Relaxed structures: Pb4SeTe3

Biaxial strain was applied to Pb4SeTe3 in the (0001) plane. Positive strain is tensile. Indices refer to the conventional cell of the ordered crystal (R-3m). On the cubic axes of the simpler crystal in which Se and Te aren't told apart, (0001) is of the type {111}. The atoms and the rest of the lattice relaxed, so that the only stress is the imposed one.

Pb4SeTe3 (R-3m), relaxed in LDA (VASP):
{"group": "R-3m", "cell": {"a": 4.458, "c": 43.627}, "sites": [["Pb", "6c", 0, 0, 0.1237], ["Pb", "6c", 0, 0, 0.3708], ["Se", "3a", 0, 0, 0], ["Te", "3b", 0, 0, 0.5], ["Te", "6c", 0, 0, 0.2526]]}

Pb4SeTe3 (R-3m), -2.4% biaxial strain in the (0001) plane, relaxed in LDA (VASP):
{"group": "R-3m", "cell": {"a": 4.351, "c": 44.81}, "sites": [["Pb", "6c", 0, 0, 0.1237], ["Pb", "6c", 0, 0, 0.371], ["Se", "3a", 0, 0, 0], ["Te", "3b", 0, 0, 0.5], ["Te", "6c", 0, 0, 0.2525]]}

Pb4SeTe3 (R-3m), -1.2% biaxial strain in the (0001) plane, relaxed in LDA (VASP):
{"group": "R-3m", "cell": {"a": 4.405, "c": 44.21}, "sites": [["Pb", "6c", 0, 0, 0.1237], ["Pb", "6c", 0, 0, 0.3709], ["Se", "3a", 0, 0, 0], ["Te", "3b", 0, 0, 0.5], ["Te", "6c", 0, 0, 0.2526]]}

Pb4SeTe3 (R-3m), +1.2% biaxial strain in the (0001) plane, relaxed in LDA (VASP):
{"group": "R-3m", "cell": {"a": 4.512, "c": 43.043}, "sites": [["Pb", "6c", 0, 0, 0.1236], ["Pb", "6c", 0, 0, 0.3707], ["Se", "3a", 0, 0, 0], ["Te", "3b", 0, 0, 0.5], ["Te", "6c", 0, 0, 0.2527]]}

Pb4SeTe3 (R-3m), +2.4% biaxial strain in the (0001) plane, relaxed in LDA (VASP):
{"group": "R-3m", "cell": {"a": 4.565, "c": 42.454}, "sites": [["Pb", "6c", 0, 0, 0.1236], ["Pb", "6c", 0, 0, 0.3706], ["Se", "3a", 0, 0, 0], ["Te", "3b", 0, 0, 0.5], ["Te", "6c", 0, 0, 0.2527]]}

Pb4SeTe3 (R-3m), +2.4% biaxial strain in the (0001) plane, other dimensions held, relaxed in LDA (VASP):
{"group": "R-3m", "cell": {"a": 4.565, "c": 43.626}, "sites": [["Pb", "6c", 0, 0, 0.1237], ["Pb", "6c", 0, 0, 0.3708], ["Se", "3a", 0, 0, 0], ["Te", "3b", 0, 0, 0.5], ["Te", "6c", 0, 0, 0.2526]]}
